Orthorhombic TlCuNiO2 from first principles

The starting structure is that of NaCu2O2 (Pnma), with the Cu on one of its sites replaced by Ni, and Na replaced by Tl.

VASP relaxed the atoms and the lattice in PBE+U, with PBE PAW potentials (O, Ni_pv, Cu, Tl_d), a 520 eV cutoff, Gaussian smearing of 0.05 eV, U = 6.2 eV on Ni d and 4×7×2 k-points along the computed cell's own vectors. r2SCAN was run once at that geometry, with no U, from the same starting spins. The spins are collinear and spin–orbit coupling is left out, so no moment has an orbital part. An atom's moment is the part within a sphere round it, so the atoms' moments needn't add up to the cell's. In a test, such moments on V to Ni lay typically 0.2 to 0.4 μB from measured ordered moments. In a test, a search of spin orders like the one below ended with antiparallel spins for three in four known antiferromagnets, and with parallel ones for seven in eight ferromagnets.

Computing times, on virtual CPUs of a shared server
Method | k-points | Work | Runs | Total CPU time
PBE+U (VASP) | 4×7×2 | 1 cell of 20 atoms, relaxed | 9 | 23 h
r2SCAN (VASP) | 4×7×2 | 1 cell of 20 atoms, fixed geometry | 1 | 2.7 h
A total includes any relaxation, mostly from another method's geometry, and further runs for band edges, spin states, other properties or references, whose cells and meshes can differ.

The atoms moved far, or the cell changed much in shape, as it relaxed. So its bonds may not be those of the starting structure. In a metal, r2SCAN tends to overstate moments. The PBE+U formation energy is against the pure elements, each relaxed by the same method but with no U on Ni. It includes the fitted corrections of Wang et al. (2021) that the Materials Project uses: −0.687 eV for each O and −2.541 eV for each Ni. In a test on known compounds, such values lay typically 0.05 eV per atom from measured enthalpies, and over 0.18 in one case of ten. It doesn't show whether the crystal is stable against other compounds.

Net spin moment of the 20-atom cell: PBE+U gives 8.00 μB, r2SCAN gives 8.00 μB
Formation energy: PBE+U gives −0.595 eV/atom
Volume: PBE+U gives 16.08 Å³ per atom

In PBE+U the state given has parallel spins, and no gap or one of under 0.1 eV. Its spins started with sizes of 3 μB on Ni and 1 μB on Cu. The crystal was first relaxed from a start with parallel spins, and two other patterns of signs were then tried at that geometry. The first state is the one given. The nearest other had antiparallel spins that cancel, and lay 56 meV per atom of Cu or Ni above it. An order that wasn't tried may lie lower. The relaxation kept the symmetry of the atoms and their starting spins. Any distortions of under 0.02 Å were then averaged out.

The crystal is orthorhombic (Pnma). Its 20-atom cell in POSCAR format:
TlCuNiO2
1.0
6.3062 0 0
0 3.0993 0
0 0 16.4586
O Ni Cu Tl
8 4 4 4
Direct
0.4557 0.75 0.6402
0.5443 0.25 0.3598
0.9557 0.75 0.8598
0.0443 0.25 0.1402
0.0357 0.75 0.6398
0.9643 0.25 0.3602
0.5357 0.75 0.8602
0.4643 0.25 0.1398
0.495 0.75 0.7502
0.505 0.25 0.2498
0.995 0.75 0.7498
0.005 0.25 0.2502
0.7542 0.75 0.3574
0.2458 0.25 0.6426
0.2542 0.75 0.1426
0.7458 0.25 0.8574
0.2536 0.75 0.4363
0.7464 0.25 0.5637
0.7536 0.75 0.0637
0.2464 0.25 0.9363

Spin moments in μB, in the same order of atoms:
PBE+U: 0.14 0.14 0.14 0.14 0.14 0.14 0.14 0.14 1.36 1.36 1.36 1.36 0.37 0.37 0.37 0.37 0.02 0.02 0.02 0.02
r2SCAN: 0.21 0.21 0.21 0.21 0.21 0.21 0.21 0.21 1.13 1.13 1.13 1.13 0.44 0.44 0.44 0.44 0.01 0.01 0.01 0.01